Crystal record: TaWV2GeSi (Pm)

This crystal was built from Ta2V2GeSi (P4mm) by making a 2 + 2 superlattice of Ta and Zr (100) planes, then replacing Zr by W.

VASP relaxed the cell in r2SCAN, with PBE PAW potentials (Si, V_sv, Ge_d, Ta_pv, W_sv), a 500 eV cutoff, Gaussian smearing of 0.1 eV. That geometry also served for optB88-vdW (VASP). A copy was also relaxed with the machine-learned potential PET-OMat-S.

Computing times, on virtual CPUs of a shared Intel Xeon server
Method | k-points | One run
r2SCAN (VASP) | 10×5×5 | not given
r2SCAN (GPAW) | 10×5×5 | 8.7 min on 8 CPUs
optB88-vdW (VASP) | 10×5×5 | not given
v2-sregTM (VASP) | 10×5×5 | not given
PET-OMat-S | n/a | under 1 s on 1 CPU
One run is the wall time to compute the 12-atom cell from scratch, at fixed geometry with those k-points, plus any analysis of its bands, orbitals and charges, which differs between methods.

The cell's proportions changed by 26% as it relaxed. The density of states is a broadened average over interpolated bands, and can be 20% or more from the value at the Fermi level itself.

Property | r2SCAN | PET-OMat-S | optB88-vdW
Formation energy (eV/atom) | −0.346 | −0.307 | n/a
Volume per atom (Å³) | 14.43 | 14.65 | n/a
Bulk modulus (GPa) | n/a | 199 | n/a
Density of states within 0.4 eV of E_F (states/eV per atom) | 0.54 | n/a | 0.59

It has no band gap in r2SCAN, and the states at the Fermi level are mainly V d and W d.

At 0 K, PET-OMat-S finds no imaginary vibration in a supercell of 24 atoms.

The crystal is monoclinic (Pm). Its primitive cell in extended XYZ format, in Å:
12
Lattice="3.9898 0 0 0 6.827 -0.0018 0 -0.0013 6.3553" pbc="T T T"
Si 1.995 0.607 1.514
Si 1.995 0.665 4.838
V 0 2.281 1.567
V 0 2.319 4.785
V 1.995 2.552 0.02
V 1.995 2.493 3.161
Ge 0 4.276 0.048
Ge 0 4.211 3.13
W 0 0.065 6.35
W 1.995 4.882 1.591
Ta 0 0.018 3.179
Ta 1.995 4.909 4.764